Relaxed structures: Ge3Si3N8

One point defect at a time was put into Ge3Si3N8: Si vacancy (6-fold site); Si vacancy (4-fold site); Si-on-Ge antisite (4-fold site). The perfect cell has 28 atoms. Its lattice was held, and the atoms relaxed.

Ge3Si3N8 (Imm2), relaxed in PBE (GPAW):
{"group": "Imm2", "cell": {"a": 5.692, "b": 5.716, "c": 8.068}, "sites": [["Ge", "2a", 0, 0, 0.5023], ["Ge", "4d", 0, 0.2499, 0.1249], ["N", "4c", 0.2357, 0.5, 0.1413], ["N", "4c", 0.2446, 0, 0.1134], ["N", "4d", 0, 0.2337, 0.8753], ["N", "4d", 0, 0.2756, 0.3704], ["Si", "2b", 0, 0.5, 0.7471], ["Si", "4c", 0.2493, 0.5, 0.3749]]}

A neutral Si vacancy (6-fold site) in Ge3Si3N8 (Imm2), 28-atom cell, relaxed in PBE (GPAW):
27
Lattice="-5.6922 0 0 0 -5.7156 0 0 0 8.0681" pbc="T T T"
Ge -2.768 -2.858 0.06
N -4.39 0 0.767
Ge -0.034 -4.247 0.984
Ge -0.034 -1.469 0.984
N -1.422 0 1.037
N -4.354 -2.858 1.097
N -1.317 -2.858 1.236
Si -3.008 0 1.83
N -5.078 -4.403 2.98
N -3.432 -4.426 2.992
Si -4.25 -2.858 3.007
N -5.078 -1.312 2.98
N -3.432 -1.289 2.992
Ge -5.577 0 4.217
N -4.231 -2.858 4.968
N -1.478 -2.858 4.96
Ge -2.817 -4.235 5.081
Ge -2.817 -1.481 5.081
N -1.517 0 5.064
N -4.108 0 5.291
Si -0.059 -2.858 6.007
N -0.034 -4.39 7.029
N -0.034 -1.326 7.029
Si -1.425 0 7.048
N -2.812 -4.437 7.055
N -2.812 -1.278 7.055
Si -4.263 0 7.061

A neutral Si vacancy (4-fold site) in Ge3Si3N8 (Imm2), 28-atom cell, relaxed in PBE (GPAW):
27
Lattice="-5.6922 0 0 0 -5.7156 0 0 0 8.0681" pbc="T T T"
Ge -2.846 -2.858 0.079
N -4.477 0 0.765
N -1.216 0 0.765
Ge 0 -4.254 0.948
Ge 0 -1.461 0.948
N -4.368 -2.858 1.151
N -1.324 -2.858 1.151
N 0 -4.161 2.988
N 0 -1.554 2.988
Si -4.399 -2.858 3.067
Si -1.293 -2.858 3.067
N -2.846 -3.746 3.168
N -2.846 -1.969 3.168
Ge 0 0 4.044
N -4.293 -2.858 5.018
N -1.4 -2.858 5.018
Ge -2.846 -4.231 5.09
Ge -2.846 -1.484 5.09
N -4.152 0 5.118
N -1.54 0 5.118
Si 0 -2.858 6.051
N 0 -4.357 6.983
N 0 -1.359 6.983
Si -4.301 0 7.023
Si -1.392 0 7.023
N -2.846 -4.436 7.058
N -2.846 -1.279 7.058

A neutral Si-on-Ge antisite (4-fold site) in Ge3Si3N8 (Imm2), 28-atom cell, relaxed in PBE (GPAW):
28
Lattice="-5.6922 0 0 0 -5.7156 0 0 0 8.0681" pbc="T T T"
Ge -2.846 -2.858 0.019
N -4.297 0 0.91
N -1.396 0 0.91
Ge 0 -4.296 1.026
Ge 0 -1.419 1.026
N -4.358 -2.858 1.157
N -1.334 -2.858 1.157
Si -2.846 0 1.996
N -2.846 -4.189 3.026
N 0 -4.199 3.038
Si -4.28 -2.858 3.043
Si -1.413 -2.858 3.043
N -2.846 -1.527 3.026
N 0 -1.517 3.038
Si 0 0 4.058
Ge -2.846 -4.296 5.024
N -4.232 -2.858 4.953
N -1.46 -2.858 4.953
Ge -2.846 -1.42 5.024
N -4.243 0 5.123
N -1.449 0 5.123
Si 0 -2.858 6.024
N -2.846 -4.441 7.004
N -2.846 -1.275 7.004
Si -4.276 0 7.04
Si -1.416 0 7.04
N 0 -4.378 7.067
N 0 -1.338 7.067
